Crystal record: La3Co5ZrO14 (P1)

The starting structure is that of La3Ga5ZrO14 (P321), with Ga replaced by Co.

VASP relaxed the atoms and the lattice in PBE+U, with PBE PAW potentials (O, Co, Zr_sv, La), a 520 eV cutoff, Gaussian smearing of 0.05 eV, U = 3.32 eV on Co d and 3×3×4 k-points along the computed cell's own vectors. r2SCAN was run once at that geometry, with no U, from the same starting spins. The spins are collinear and spin–orbit coupling is left out, so no moment has an orbital part. An atom's moment is the part within a sphere round it, so the atoms' moments needn't add up to the cell's. In a test, such moments on V to Ni lay typically 0.2 to 0.4 μB from measured ordered moments. In a test, a search of spin orders like the one below ended with antiparallel spins for three in four known antiferromagnets, and with parallel ones for seven in eight ferromagnets.

Computing times, on virtual CPUs of a shared server
Method | k-points | Work | Runs | Total CPU time
PBE+U (VASP) | 3×3×4 | 1 cell of 23 atoms, relaxed | 41 | 33 h
r2SCAN (VASP) | 3×3×4 | 1 cell of 23 atoms, fixed geometry | 1 | 2.7 h
A total includes any relaxation, mostly from another method's geometry, and further runs for band edges, spin states, other properties or references, whose cells and meshes can differ.

The relaxed crystal lies within 0.1 Å of the higher symmetry C2. In a test of crystals so near a higher symmetry, about one in twenty had stopped over 1 meV per atom short of its minimum. The PBE+U formation energy is against the pure elements, each relaxed by the same method but with no U on Co. It includes the fitted corrections of Wang et al. (2021) that the Materials Project uses: −0.687 eV for each O and −1.638 eV for each Co. In a test on known compounds, such values lay typically 0.05 eV per atom from measured enthalpies, and over 0.18 in one case of ten. It doesn't show whether the crystal is stable against other compounds.

The crystal is triclinic, P1 (No. 1), with a = 5.220 Å, b = 8.243 Å, c = 8.250 Å, α = 61.3°, β = 89.0°, γ = 89.0°. These and the sites are of the conventional cell, and the computed one has 23 atoms.

Element | Site | Position | Spin moment in PBE+U (μB) | Spin moment in r2SCAN (μB)
O | 1a | 0.7651, 0.7650, 0.0900 | 0.16 | 0.18
O | 1a | 0.7680, 0.0971, 0.1475 | 0.18 | 0.20
O | 1a | 0.2343, 0.8511, 0.9053 | 0.18 | 0.20
O | 1a | 0.7549, 0.1469, 0.7794 | 0.20 | 0.22
O | 1a | 0.2471, 0.2211, 0.8517 | 0.20 | 0.22
O | 1a | 0.2376, 0.9126, 0.2348 | 0.16 | 0.18
O | 1a | 0.8121, 0.3300, 0.3456 | −0.24 | −0.27
O | 1a | 0.1895, 0.6555, 0.6698 | −0.24 | −0.27
O | 1a | 0.7001, 0.8584, 0.6913 | −0.06 | −0.08
O | 1a | 0.7044, 0.6948, 0.4579 | 0.02 | 0.03
O | 1a | 0.3008, 0.5410, 0.3123 | 0.02 | 0.03
O | 1a | 0.7038, 0.4631, 0.8454 | 0.02 | 0.03
O | 1a | 0.3008, 0.1499, 0.5360 | 0.02 | 0.03
O | 1a | 0.3050, 0.3156, 0.1373 | −0.06 | −0.08
Co | 1a | 0.4714, 0.3328, 0.3209 | −2.88 | −2.80
Co | 1a | 0.5298, 0.6798, 0.6676 | −2.88 | −2.80
Co | 1a | 0.4883, 0.0140, 0.7570 | 3.00 | 2.94
Co | 1a | 0.5013, 0.7495, 0.2518 | 3.00 | 2.93
Co | 1a | 0.5133, 0.2438, 0.9852 | 3.00 | 2.94
Zr | 1a | 0.0014, 0.9940, 0.0064 | 0.04 | 0.03
La | 1a | 0.9978, 0.0024, 0.4321 | 0.02 | 0.02
La | 1a | 0.9990, 0.4276, 0.5734 | 0.02 | 0.02
La | 1a | 0.9998, 0.5691, 0.9960 | 0.02 | 0.02

Property | Method and value
Net spin moment of the 23-atom cell | PBE+U gives 4.00 μB, r2SCAN gives 4.00 μB
Formation energy | PBE+U gives −2.468 eV/atom
Volume | PBE+U gives 13.53 Å³ per atom

In PBE+U the state given has antiparallel spins that don't cancel, and a gap at the computed k-points. Its spins started with sizes of 4 μB on Co. The crystal was first relaxed from a start with parallel spins, and two other patterns of signs were then tried at that geometry. The lower lay 116 meV per atom of Co below the first state, so it was relaxed in its turn and was taken further. The first had parallel spins, with a net moment of 20.00 μB for this cell. An order that wasn't tried may lie lower. While the symmetry was kept, the lowest of these states had partly filled d levels and no gap. So it was relaxed again with no symmetry, which lets the d orbitals fill otherwise. That lowered it by 35 meV per atom, and gave the structure and values here. The orders weren't compared again. Any distortions of under 0.02 Å were then averaged out. The crystal started in the space group P321 and ended in P1. That change may belong to this one state at 0 K, and need not be seen in a sample.